Computed properties of ScPt4Au (F-43m)

This crystal was modelled from ScNi4Au (F-43m) by replacing Ni by Pt.

Method
Our DFT code relaxed the cell in r2SCAN, with our DFT code's soft PAW datasets, plane waves to 500 eV, Gaussian smearing of 0.1 eV. A copy was also relaxed with the hybrid HSE06 (our DFT code) and PBEsol (our DFT code).

Computing times, on virtual CPUs of a shared AMD EPYC server
Method | k-points | One run
r2SCAN (our DFT code) | 10×10×10 | 55 s on 1 CPU
PBEsol (our DFT code) | 10×10×10 | 34 s on 1 CPU
SCAN+rVV10 (VASP) | 10×10×10 | not given
r2SCAN+rVV10 (our DFT code) | 10×10×10 | 30 s on 1 CPU
HSE06 (our DFT code) | 8×8×8 | 1.8 min on 8 CPUs
One run is the wall time to compute the 6-atom cell from scratch, at fixed geometry with those k-points, plus any analysis of its bands, orbitals and charges, which differs between methods.

A machine-learned potential finds that this structure, once disturbed, distorts and gains at least 16 meV per atom. HSE06 tends to make a metal's bands too wide and its moments too large, so a GGA is often nearer to measurement. The density of states is a broadened average over interpolated bands, and can be 20% or more from the value at the Fermi level itself.

Structure
data_ScPt4Au
_symmetry_space_group_name_H-M 'F-43m'
_symmetry_Int_Tables_number 216
_cell_length_a 7.425
_cell_length_b 7.425
_cell_length_c 7.425
_cell_angle_alpha 90
_cell_angle_beta 90
_cell_angle_gamma 90
loop_
_atom_site_label
_atom_site_fract_x
_atom_site_fract_y
_atom_site_fract_z
Sc1 0 0 0
Pt1 0.1247 0.1247 0.6247
Au1 0.25 0.25 0.25

Properties
Property | Method and value
Formation energy (eV/atom) | r2SCAN gives −0.630, HSE06 gives −0.694, PBEsol gives −0.562
Volume per atom (Å³) | r2SCAN gives 17.06, HSE06 gives 16.97, PBEsol gives 16.74
Bulk modulus (GPa) | r2SCAN gives 203, PBEsol gives 212
Density of states within 0.4 eV of E_F (states/eV per atom) | r2SCAN gives 0.54, HSE06 gives 0.42, PBEsol gives 0.57
Shear modulus (GPa) | r2SCAN gives 76, PBEsol gives 83
Debye temperature from elasticity (K) | r2SCAN gives 278, PBEsol gives 289

It has no band gap in r2SCAN, and the states at the Fermi level are mainly Pt d. It has none in HSE06 either.

Stability
At 0 K, PBEsol finds it unstable, with imaginary vibration at the zone centre (down to 38i cm⁻¹).